Relaxed structures: In2Al4AsSb5

In In2Al4AsSb5, one In atom in 4 (next to 1 As and 3 Sb) was replaced by Mg, Zn or Sn. All runs used one cell of 24 atoms, in which the atoms and the lattice relaxed.

Mg substituting for In (next to 1 As and 3 Sb) in In2Al4AsSb5 (P1), 1 in 4, relaxed in r2SCAN (VASP):
24
Lattice="0.0092 -4.2813 7.2892 -0.0105 -4.2812 -7.2893 11.4673 2.1423 0.0157" pbc="T T T"
Sb 2.577 -4.278 -6.443
In 2.586 -4.28 -3.627
Al 10.017 -4.264 -3.616
Al 6.55 -2.139 -3.635
As 8.895 -2.138 -2.898
Sb 1.057 -6.426 -2.636
Sb 5.25 -4.263 -2.641
Sb 1.055 -2.137 -2.631
Mg 8.808 -2.137 -0.308
In 8.919 -6.42 -0.149
Al 1.239 -6.425 0.023
Al 5.127 -4.241 0.041
Al 1.246 -2.139 0.028
Al 5.12 -0.04 0.042
Sb 2.592 -4.287 0.833
Sb 6.328 -6.423 0.976
Sb 10.253 -4.182 1.003
Sb 6.379 -2.139 1.036
Sb 10.257 -0.096 1.003
In 2.599 -4.283 3.65
Al 10.027 -4.295 3.674
Al 6.533 -2.139 3.708
As 8.912 -2.138 4.453
Sb 5.258 -4.296 4.649

Mg substituting for In (next to 1 As and 3 Sb) in In2Al4AsSb5 (P1), 1 in 4, relaxed in PBEsol (VASP):
24
Lattice="0.0077 -4.2625 7.2708 -0.0094 -4.2621 -7.2707 11.4328 2.1333 0.0135" pbc="T T T"
Sb 2.569 -4.257 -6.418
In 2.576 -4.26 -3.615
Al 9.991 -4.254 -3.612
Al 6.525 -2.128 -3.647
As 8.871 -2.128 -2.919
Sb 1.057 -6.399 -2.63
Sb 5.226 -4.235 -2.634
Sb 1.055 -2.125 -2.623
Mg 8.757 -2.126 -0.344
In 8.915 -6.394 -0.133
Al 1.229 -6.395 0.025
Al 5.118 -4.213 0.041
Al 1.241 -2.132 0.033
Al 5.103 -0.047 0.044
Sb 2.592 -4.271 0.835
Sb 6.319 -6.396 0.955
Sb 10.212 -4.135 0.995
Sb 10.22 -0.124 0.996
Sb 6.371 -2.127 1.054
In 2.59 -4.265 3.638
Al 10 -4.266 3.659
Al 6.511 -2.129 3.72
As 8.889 -2.128 4.461
Sb 5.232 -4.285 4.638

Zn substituting for In (next to 1 As and 3 Sb) in In2Al4AsSb5 (P1), 1 in 4, relaxed in r2SCAN (VASP):
24
Lattice="0.0113 -4.2765 7.236 -0.0125 -4.2766 -7.2361 11.4099 2.1397 0.0189" pbc="T T T"
In 2.569 -4.278 -3.604
Al 9.947 -4.258 -3.575
Al 6.535 -2.136 -3.551
As 8.864 -2.135 -2.742
Sb 1.043 -6.42 -2.623
Sb 5.229 -4.28 -2.639
Sb 1.042 -2.136 -2.625
Zn 8.804 -2.133 -0.257
In 8.868 -6.413 -0.142
Al 1.215 -6.405 0.029
Al 5.13 -4.244 0.032
Al 1.205 -2.15 0.029
Al 5.103 -0.033 0.038
Sb 2.591 -4.273 0.815
Sb 2.557 -0.006 0.827
Sb 6.449 -2.133 0.943
Sb 6.303 -6.419 1.009
Sb 10.142 -4.126 0.967
Sb 10.138 -0.145 0.972
In 2.584 -4.278 3.62
Al 6.525 -2.138 3.629
Al 9.959 -4.291 3.656
As 8.87 -2.137 4.427
Sb 5.238 -4.271 4.601

Zn substituting for In (next to 1 As and 3 Sb) in In2Al4AsSb5 (P1), 1 in 4, relaxed in PBEsol (VASP):
24
Lattice="0.0098 -4.2662 7.1981 -0.0118 -4.2663 -7.1982 11.376 2.1356 0.0171" pbc="T T T"
Sb 2.537 -4.272 -6.374
In 2.559 -4.266 -3.581
Al 9.916 -4.247 -3.564
Al 6.517 -2.129 -3.534
As 8.843 -2.128 -2.721
Sb 1.041 -6.405 -2.614
Sb 5.208 -4.268 -2.63
Sb 1.041 -2.127 -2.615
Zn 8.778 -2.129 -0.259
In 8.858 -6.4 -0.132
Al 1.201 -6.391 0.038
Al 5.118 -4.23 0.036
Al 1.192 -2.143 0.039
Al 5.087 -0.035 0.042
Sb 2.584 -4.263 0.805
Sb 6.446 -2.126 0.934
Sb 6.295 -6.404 0.996
Sb 10.093 -4.105 0.951
Sb 10.091 -0.159 0.956
In 2.575 -4.266 3.597
Al 9.928 -4.279 3.63
Al 6.507 -2.132 3.613
As 8.849 -2.13 4.411
Sb 5.214 -4.26 4.572

Sn substituting for In (next to 1 As and 3 Sb) in In2Al4AsSb5 (P1), 1 in 4, relaxed in r2SCAN (VASP):
24
Lattice="0.0014 -4.4079 7.275 0.0032 -4.3794 -7.2576 11.3796 2.1909 -0.0056" pbc="T T T"
In 2.55 -4.384 -3.622
Al 9.953 -4.383 -3.59
Al 6.486 -2.189 -3.584
As 8.864 -2.184 -2.896
Sb 5.242 -4.381 -2.655
Sb 1.087 -2.19 -2.655
Sb 1.084 -6.575 -2.648
In 8.795 -6.606 -0.202
Sn 8.856 -2.237 -0.132
Al 1.28 -6.591 0.012
Al 5.071 -4.394 0.023
Al 1.267 -2.205 0.001
Al 5.073 0.008 0.02
Sb 2.539 -4.391 0.832
Sb 2.536 -0.006 0.809
Sb 6.245 -6.583 1.001
Sb 10.199 -4.49 1.01
Sb 6.215 -2.194 1.025
Sb 10.175 0.046 0.98
In 2.55 -4.395 3.661
Al 9.959 -4.41 3.686
Al 6.479 -2.207 3.705
As 8.864 -2.206 4.375
Sb 5.242 -4.406 4.618

Sn substituting for In (next to 1 As and 3 Sb) in In2Al4AsSb5 (P1), 1 in 4, relaxed in PBEsol (VASP):
24
Lattice="0.0013 -4.4057 7.2332 0.0011 -4.3813 -7.2184 11.3289 2.1937 -0.0034" pbc="T T T"
In 2.537 -4.386 -3.603
Al 9.901 -4.384 -3.555
Al 6.456 -2.189 -3.553
As 8.833 -2.186 -2.858
Sb 5.215 -4.384 -2.651
Sb 1.087 -2.191 -2.655
Sb 1.085 -6.574 -2.645
In 8.745 -6.605 -0.21
Sn 8.825 -2.228 -0.119
Al 1.274 -6.589 0.01
Al 5.049 -4.396 0.019
Al 1.261 -2.207 -0.003
Al 5.053 0.014 0.019
Sb 2.524 -4.39 0.831
Sb 2.519 -0.009 0.803
Sb 6.217 -6.58 0.999
Sb 10.14 -4.494 1
Sb 6.19 -2.193 1.006
Sb 10.123 0.062 0.979
In 2.539 -4.393 3.645
Al 9.905 -4.406 3.676
Al 6.45 -2.205 3.68
As 8.831 -2.203 4.349
Sb 5.219 -4.401 4.584
